Relaxed structures: Ti2Mo2C3

One point defect at a time was put into Ti2Mo2C3: C vacancy (next to 3 Mo and 3 Ti); Ti vacancy; Mo vacancy. The perfect cell has 28 atoms. Its lattice was held, and the atoms relaxed.

Ti2Mo2C3 (R-3m), relaxed in r2SCAN:
{"group": "R-3m", "cell": {"a": 3.017, "c": 29.446}, "sites": [["C", "3a", 0, 0, 0], ["C", "6c", 0, 0, 0.2466], ["Mo", "6c", 0, 0, 0.1262], ["Ti", "6c", 0, 0, 0.3756]]}

Ti2Mo2C3 (R-3m), relaxed in PBEsol:
{"group": "R-3m", "cell": {"a": 2.998, "c": 29.217}, "sites": [["C", "3a", 0, 0, 0], ["C", "6c", 0, 0, 0.2466], ["Mo", "6c", 0, 0, 0.1263], ["Ti", "6c", 0, 0, 0.3757]]}

Ti2Mo2C3 (R-3m), relaxed in r2SCAN+D3(BJ)-ATM:
{"group": "R-3m", "cell": {"a": 3.01, "c": 29.39}, "sites": [["C", "3a", 0, 0, 0], ["C", "6c", 0, 0, 0.2467], ["Mo", "6c", 0, 0, 0.1263], ["Ti", "6c", 0, 0, 0.3756]]}

A neutral C vacancy (next to 3 Mo and 3 Ti) in Ti2Mo2C3 (R-3m), 28-atom cell, relaxed in r2SCAN:
{"group": "R3m", "cell": {"a": 6.035, "c": 29.446}, "sites": [["C", "3a", 0, 0, 0.7539], ["C", "3a", 0, 0, 0.9992], ["C", "9b", 0.002, 0.501, 0.9993], ["C", "9b", 0.0029, 0.5014, 0.2462], ["C", "9b", 0.1668, 0.3336, 0.0867], ["Mo", "3a", 0, 0, 0.1254], ["Mo", "3a", 0, 0, 0.875], ["Mo", "9b", 0.0024, 0.5012, 0.8729], ["Mo", "9b", 0.0042, 0.5021, 0.1267], ["Ti", "3a", 0, 0, 0.3746], ["Ti", "3a", 0, 0, 0.6237], ["Ti", "9b", 0.0034, 0.5017, 0.3765], ["Ti", "9b", 0.0101, 0.5051, 0.6255]]}

A neutral C vacancy (next to 3 Mo and 3 Ti) in Ti2Mo2C3 (R-3m), 28-atom cell, relaxed in PBEsol:
{"group": "R3m", "cell": {"a": 5.996, "c": 29.217}, "sites": [["C", "3a", 0, 0, 0.754], ["C", "3a", 0, 0, 0.9994], ["C", "9b", 0.0018, 0.5009, 0.9993], ["C", "9b", 0.0029, 0.5015, 0.2462], ["C", "9b", 0.1669, 0.3338, 0.0868], ["Mo", "3a", 0, 0, 0.1255], ["Mo", "3a", 0, 0, 0.8749], ["Mo", "9b", 0.0027, 0.5014, 0.8729], ["Mo", "9b", 0.0041, 0.502, 0.1267], ["Ti", "3a", 0, 0, 0.3746], ["Ti", "3a", 0, 0, 0.6238], ["Ti", "9b", 0.0032, 0.5016, 0.3764], ["Ti", "9b", 0.0097, 0.5048, 0.6254]]}

A neutral C vacancy (next to 3 Mo and 3 Ti) in Ti2Mo2C3 (R-3m), 28-atom cell, relaxed in r2SCAN+D3(BJ)-ATM:
{"group": "R3m", "cell": {"a": 6.02, "c": 29.39}, "sites": [["C", "3a", 0, 0, 0.0008], ["C", "3a", 0, 0, 0.2462], ["C", "9b", 0.0003, 0.5001, 0.2466], ["C", "9b", 0.1677, 0.3353, 0.334], ["C", "9b", 0.1681, 0.3362, 0.0871], ["Mo", "3a", 0, 0, 0.1251], ["Mo", "3a", 0, 0, 0.8746], ["Mo", "9b", 0.1683, 0.3365, 0.4604], ["Mo", "9b", 0.1687, 0.3374, 0.2065], ["Ti", "3a", 0, 0, 0.3763], ["Ti", "3a", 0, 0, 0.6254], ["Ti", "9b", 0.1684, 0.3367, 0.9568], ["Ti", "9b", 0.1716, 0.3432, 0.7079]]}

A neutral Ti vacancy in Ti2Mo2C3 (R-3m), 28-atom cell, relaxed in r2SCAN:
{"group": "R3m", "cell": {"a": 6.035, "c": 29.446}, "sites": [["C", "3a", 0, 0, 0.2529], ["C", "3a", 0, 0, 0.5007], ["C", "3a", 0, 0, 0.7471], ["C", "9b", 0.0046, 0.5023, 0.2566], ["C", "9b", 0.1669, 0.3338, 0.0787], ["C", "9b", 0.1705, 0.341, 0.832], ["Mo", "3a", 0, 0, 0.3734], ["Mo", "3a", 0, 0, 0.6271], ["Mo", "9b", 0.0013, 0.5007, 0.3741], ["Mo", "9b", 0.0025, 0.5012, 0.6249], ["Ti", "3a", 0, 0, 0.1241], ["Ti", "9b", 0.0039, 0.5019, 0.8741], ["Ti", "9b", 0.1689, 0.3378, 0.4593]]}

A neutral Ti vacancy in Ti2Mo2C3 (R-3m), 28-atom cell, relaxed in PBEsol:
{"group": "R3m", "cell": {"a": 5.996, "c": 29.217}, "sites": [["C", "3a", 0, 0, 0.2529], ["C", "3a", 0, 0, 0.5006], ["C", "3a", 0, 0, 0.747], ["C", "9b", 0.0029, 0.5014, 0.256], ["C", "9b", 0.1667, 0.3334, 0.0791], ["C", "9b", 0.1693, 0.3387, 0.8323], ["Mo", "3a", 0, 0, 0.3735], ["Mo", "3a", 0, 0, 0.6268], ["Mo", "9b", 0.0011, 0.5005, 0.3741], ["Mo", "9b", 0.0019, 0.5009, 0.6251], ["Ti", "3a", 0, 0, 0.1241], ["Ti", "9b", 0.0033, 0.5017, 0.8742], ["Ti", "9b", 0.1685, 0.337, 0.4591]]}

A neutral Ti vacancy in Ti2Mo2C3 (R-3m), 28-atom cell, relaxed in r2SCAN+D3(BJ)-ATM:
{"group": "R3m", "cell": {"a": 6.02, "c": 29.39}, "sites": [["C", "3a", 0, 0, 0.2529], ["C", "3a", 0, 0, 0.4993], ["C", "3a", 0, 0, 0.7471], ["C", "9b", 0.0005, 0.5002, 0.2545], ["C", "9b", 0.0072, 0.5036, 0.5013], ["C", "9b", 0.1688, 0.3376, 0.0769], ["Mo", "3a", 0, 0, 0.3729], ["Mo", "3a", 0, 0, 0.6267], ["Mo", "9b", 0.1673, 0.3346, 0.9593], ["Mo", "9b", 0.1679, 0.3358, 0.7084], ["Ti", "3a", 0, 0, 0.8759], ["Ti", "9b", 0.0044, 0.5022, 0.8741], ["Ti", "9b", 0.1685, 0.3371, 0.4592]]}

A neutral Mo vacancy in Ti2Mo2C3 (R-3m), 28-atom cell, relaxed in r2SCAN:
{"group": "R3m", "cell": {"a": 6.035, "c": 29.446}, "sites": [["C", "3a", 0, 0, 0.0004], ["C", "3a", 0, 0, 0.2428], ["C", "3a", 0, 0, 0.7548], ["C", "9b", 0.0017, 0.5009, 0.0003], ["C", "9b", 0.0047, 0.5023, 0.2469], ["C", "9b", 0.1684, 0.3368, 0.0884], ["Mo", "3a", 0, 0, 0.8721], ["Mo", "9b", 0.0106, 0.5053, 0.125], ["Mo", "9b", 0.1721, 0.3443, 0.2068], ["Ti", "3a", 0, 0, 0.373], ["Ti", "3a", 0, 0, 0.6249], ["Ti", "9b", 0.0021, 0.5011, 0.6243], ["Ti", "9b", 0.1676, 0.3352, 0.7103]]}

A neutral Mo vacancy in Ti2Mo2C3 (R-3m), 28-atom cell, relaxed in PBEsol:
{"group": "R3m", "cell": {"a": 5.996, "c": 29.217}, "sites": [["C", "3a", 0, 0, 0.0004], ["C", "3a", 0, 0, 0.2435], ["C", "3a", 0, 0, 0.7545], ["C", "9b", 0.0016, 0.5008, 0.0003], ["C", "9b", 0.0046, 0.5023, 0.2468], ["C", "9b", 0.1671, 0.3343, 0.0886], ["Mo", "3a", 0, 0, 0.8723], ["Mo", "9b", 0.0084, 0.5042, 0.125], ["Mo", "9b", 0.1711, 0.3422, 0.2066], ["Ti", "3a", 0, 0, 0.3734], ["Ti", "3a", 0, 0, 0.6247], ["Ti", "9b", 0.0017, 0.5008, 0.6242], ["Ti", "9b", 0.1676, 0.3351, 0.7101]]}

A neutral Mo vacancy in Ti2Mo2C3 (R-3m), 28-atom cell, relaxed in r2SCAN+D3(BJ)-ATM:
{"group": "R3m", "cell": {"a": 6.02, "c": 29.39}, "sites": [["C", "3a", 0, 0, 0.2453], ["C", "3a", 0, 0, 0.7571], ["C", "3a", 0, 0, 0.9996], ["C", "9b", 0.0028, 0.5014, 0.2449], ["C", "9b", 0.1676, 0.3351, 0.3331], ["C", "9b", 0.169, 0.3381, 0.0864], ["Mo", "3a", 0, 0, 0.128], ["Mo", "9b", 0.0105, 0.5053, 0.1267], ["Mo", "9b", 0.1717, 0.3434, 0.2083], ["Ti", "3a", 0, 0, 0.3752], ["Ti", "3a", 0, 0, 0.6269], ["Ti", "9b", 0.0019, 0.5009, 0.6231], ["Ti", "9b", 0.1677, 0.3354, 0.709]]}
